Relaxed structures: TiTa

Films of TiTa with (010) faces were cut to different thicknesses. Each has the bulk's composition, and bare surfaces. Indices refer to the conventional cell of the ordered crystal (Cmmm). On the cubic axes of the simpler crystal in which Ti and Ta aren't told apart, (010) is of the type {110}. The in-plane lattice was held at the bulk's, and all atoms relaxed.

The (010) surface of TiTa (Cmmm), 6.9 Å film, relaxed in PBEsol (Quantum ESPRESSO):
6
Lattice="4.6083 0 0 0 3.2248 0 0 0 17.5808" pbc="T T F"
Ti 2.304 0 6.591
Ta 0 1.612 6.615
Ta 0 0 8.79
Ti 2.304 1.612 8.79
Ti 2.304 0 10.989
Ta 0 1.612 10.966

The (010) surface of TiTa (Cmmm), 9.2 Å film, relaxed in PBEsol (Quantum ESPRESSO):
8
Lattice="4.6083 0 0 0 3.2248 0 0 0 19.8713" pbc="T T F"
Ti 2.304 0 6.566
Ta 0 1.612 6.621
Ti 2.304 1.612 8.736
Ta 0 0 8.786
Ti 2.304 0 11.135
Ta 0 1.612 11.085
Ta 0 0 13.25
Ti 2.304 1.612 13.305

The (010) surface of TiTa (Cmmm), 11.5 Å film, relaxed in PBEsol (Quantum ESPRESSO):
10
Lattice="4.6083 0 0 0 3.2248 0 0 0 22.1617" pbc="T T F"
Ti 2.304 0 6.553
Ta 0 1.612 6.632
Ti 2.304 1.612 8.722
Ta 0 0 8.799
Ti 2.304 0 11.081
Ta 0 1.612 11.081
Ta 0 0 13.363
Ti 2.304 1.612 13.439
Ta 0 1.612 15.53
Ti 2.304 0 15.608

The (010) surface of TiTa (Cmmm), 13.7 Å film, relaxed in PBEsol (Quantum ESPRESSO):
12
Lattice="4.6083 0 0 0 3.2248 0 0 0 24.4521" pbc="T T F"
Ti 2.304 0 6.547
Ta 0 1.612 6.634
Ti 2.304 1.612 8.705
Ta 0 0 8.802
Ti 2.304 0 11.072
Ta 0 1.612 11.089
Ta 0 0 13.363
Ti 2.304 1.612 13.38
Ta 0 1.612 15.65
Ti 2.304 0 15.747
Ta 0 0 17.818
Ti 2.304 1.612 17.905
